Tetragonal Hg5Zn2Te7 from first principles

The starting structure is that of HgTe (F-43m), with 2/7 of the Hg replaced by Zn in one ordered arrangement.

The geometry is from r2SCAN (our DFT code, 500 eV cutoff) under symmetry constraints. Single-point runs followed with the hybrid HSE06 (our DFT code).

Computing times, on virtual CPUs of a shared AMD EPYC server
Method | k-points | One run
r2SCAN (our DFT code) | 5×5×5 | 1.9 min on 2 CPUs
r2SCANh (VASP) | 3×3×3 | not given
HSE06 (our DFT code) | 3×3×3 | 86 s on 4 CPUs
One run is the wall time to compute the 14-atom cell from scratch, at fixed geometry with those k-points, plus any analysis of its bands, orbitals and charges, which differs between methods.

Spin-orbit coupling is left out of the properties listed below, though the crystal holds Hg and Te. For the thermal conductivity, force constants were fitted to randomly displaced supercells, with k-meshes of their own, for the phonons' Boltzmann equation with three-phonon, four-phonon and isotope scattering. The crystal is perfect, ordered and at its 0 K volume, and conduction and scattering by electrons are left out. With r2SCAN or PBEsol, half of about 90 measured crystals came within a fifth and nine in ten within a factor of 2, not counting the softest and most anharmonic, for which no value is given. Heat that tunnels between modes is added, by Wigner's formula. Where a gap was too narrow for Born charges, long-range dipole forces are left out, which in tests changed a value by up to about 10%. A random alloy can conduct several times less than an ordered one, and tens of times less if its masses differ widely. A learned potential lacks long-range dipole forces, and is typically 10 to 25% from DFT.

The crystal is tetragonal (I-4m2). Its primitive cell in extended XYZ format, in Å:
14
Lattice="0 -4.5495 0 -4.5495 0 0 2.2748 -2.2748 -22.598" pbc="T T T"
Zn 0 -4.55 -6.494
Zn -2.275 -2.275 -16.104
Te 0 -2.275 -1.688
Te -2.275 -4.55 -5.072
Te 0 -2.275 -7.916
Te -2.275 -4.55 -11.299
Te 0 -2.275 -14.682
Te -2.275 -4.55 -17.526
Te 0 -2.275 -20.91
Hg 0 -4.55 -19.223
Hg 0 0 0
Hg -2.275 -2.275 -3.375
Hg -2.275 -2.275 -9.613
Hg 0 -4.55 -12.985

At 0 K, r2SCAN finds no imaginary vibration at the zone centre.

Property | r2SCAN | HSE06
Band gap (eV) | 0.00 | 0.44
Formation energy (eV/atom) | −0.289 | n/a
Volume per atom (Å³) | 33.41 | n/a
Mean lattice thermal conductivity at 300 K (W/(m K)) | 1.070 | n/a

It has no band gap in r2SCAN. PBEsol in our DFT code disagrees on the mean lattice thermal conductivity at 300 K, giving 1.630 W/(m K).